Computed properties of La6Al3GaGe2 (C2)

This crystal was modelled from La2AlSi (Amm2) by replacing Si by Ga, then replacing 66.7% of the Ga by Ge in an ordered pattern.

The DFT code relaxed the cell in r2SCAN, with the DFT code's soft PAW datasets, plane waves to 500 eV, Gaussian smearing of 0.1 eV. A copy was also relaxed with the hybrid HSE03, PBEsol and the machine-learned potential PET-MAD-S 1.6.

Computing times, on virtual CPUs of a shared Intel Xeon server
Method | k-points | One run
r2SCAN | 5×4×4 | 4.4 min on 1 CPU
PBEsol | 5×4×4 | 3.1 min on 1 CPU
HSE03 | 5×4×4 | 3.8 min on 4 CPUs
PET-MAD-S 1.6 | n/a | under 1 s on 1 CPU
One run is the wall time to compute the 12-atom cell from scratch, at fixed geometry with those k-points, plus any analysis of its bands, orbitals and charges, which differs between methods.

HSE03 tends to make a metal's bands too wide and its moments too large, so a GGA is often nearer to measurement. HSE03 is the screened hybrid HSE with about the range that was first printed for it, which is shorter than HSE06's. The density of states is a broadened average over interpolated bands, and can be 20% or more from the value at the Fermi level itself.

The crystal is monoclinic (C2). Its primitive cell in extended XYZ format, in Å:
12
Lattice="-4.1995 -4.6217 0 4.1974 -2.3089 5.8437 -4.1974 2.3089 5.8437" pbc="T T T"
Al 0 0 3.437
Al -0.008 -2.306 9.267
Al -4.192 -2.316 9.267
Ge -2.1 -4.625 4.999
Ge -2.099 0.003 4.999
Ga -2.1 -2.311 10.851
La 0 0 11.662
La -0.004 -2.311 5.823
La -4.195 -2.311 5.823
La -2.092 -4.625 8.352
La -2.108 0.003 8.352
La -2.1 -2.311 2.519

At 0 K, r2SCAN finds no imaginary vibration at the zone centre, though PBEsol finds almost no stiffness against one strain.

Formation energy (eV/atom): r2SCAN gives −0.682, PBEsol gives −0.589, PET-MAD-S 1.6 gives −0.672
Volume per atom (Å³): r2SCAN gives 28.34, HSE03 gives 28.39, PBEsol gives 26.98, PET-MAD-S 1.6 gives 28.03
Bulk modulus (GPa): PET-MAD-S 1.6 gives 53
Density of states within 0.4 eV of E_F (states/eV per atom): r2SCAN gives 0.83, HSE03 gives 0.76, PBEsol gives 0.95

It has no band gap in r2SCAN, and the states at the Fermi level are mainly La d. It has none in HSE03 either.